Pd2GeO6 (C2/m)

The starting structure is a calculated one from the Alexandria database (agm005755267).

Method
Our DFT code relaxed the cell in r2SCAN+rVV10, with our DFT code's soft PAW datasets, plane waves to 500 eV, Gaussian smearing of 0.02 eV. That geometry also served for the hybrid HSE06 (our DFT code). A copy was also relaxed with rVV10 (our DFT code).

Computing times, on virtual CPUs of a shared AMD EPYC server
Method | k-points | One run
r2SCAN+rVV10 (our DFT code) | 9×5×9 | 1.7 min on 1 CPU
r2SCAN+rVV10 (VASP) | 9×5×9 | not given
rVV10 (our DFT code) | 9×5×9 | 46 s on 1 CPU
r2SCAN (VASP) | 9×5×9 | not given
TM (VASP) | 9×5×9 | not given
ωB97X (VASP) | 5×3×5 | not given
HSE06 (our DFT code) | 5×3×5 | 68 s on 1 CPU
RPA@r2SCAN (VASP) | n/a | not given
PBEsol+DMFT (w2dynamics) | 12×6×12 | not given
One run is the wall time to compute the 9-atom cell from scratch, at fixed geometry with those k-points, plus any analysis of its bands, orbitals and charges, which differs between methods. The RPA's time for a cell covers about twenty starts of its program, on the primitive cell and several k-meshes, which count as one run. DMFT's k-points and times are for primitive cells, which can have fewer atoms, and one run covers its bands and all the iterations of its loop.

Structure
The crystal is monoclinic (C2/m). Its primitive cell in extended XYZ format, in Å:
9
Lattice="0 2.9709 0 -1.003 0 5.4743 6.1024 -1.4855 0.3963" pbc="T T T"
O 1.797 0 0.607
O 3.302 1.485 5.264
O 1.532 0 3.264
O 3.567 1.485 2.607
O 5.306 0 4.634
O -0.207 1.485 1.237
Ge 0 0 0
Pd 3.432 0 3.932
Pd 1.668 1.485 1.938

Ge has 6 O at 1.90 to 1.94 Å; Pd has 6 O at 2.00 to 2.01 Å.

Stability
At 0 K, r2SCAN+rVV10 finds no imaginary vibration at the zone centre. The RPA's numerical error is about 5 meV per atom in a crystal with a clear gap and 15 in one without, or at times three times that, so it doesn't resolve smaller differences. In RPA@r2SCAN (VASP), at the r2SCAN+rVV10 geometry, this crystal's formation energy from the elements is −0.815 eV/atom.

Properties
Property | r2SCAN+rVV10 | HSE06 | rVV10
Band gap (eV) | 1.52 | 2.84 | 1.08
Formation energy (eV/atom) | −0.897 | n/a | −0.864
Volume per atom (Å³) | 11.16 | n/a | 11.71
Bulk modulus (GPa) | n/a | n/a | 79
Harmonic-mean electron mass (m_e) | 0.971 | n/a | 0.915
Harmonic-mean hole mass (m_e) | 2.42 | n/a | 2.32

In r2SCAN+rVV10 the gap is indirect; the valence edge is mainly O p and Pd d; the conduction edge is mainly Pd d and O p. ωB97X typically makes a semiconductor's gap 4.2 eV too wide. The hybrid ωB97X in the program VASP disagrees on the band gap, giving 7.76 eV. Dynamical mean-field theory (PBEsol+DMFT in w2dynamics; U = 5.2 eV and J = 0.7 eV on Pd d; a static U of 8 eV on O p) describes the paramagnet at 600 K. Such results depend on U and J, and a gap is typically 0.6 eV off. The paramagnet is an insulator, whose states are 41% Pd d just below the gap and 57% just above. It has a gap of about 1.9 eV and no large unscreened d moment.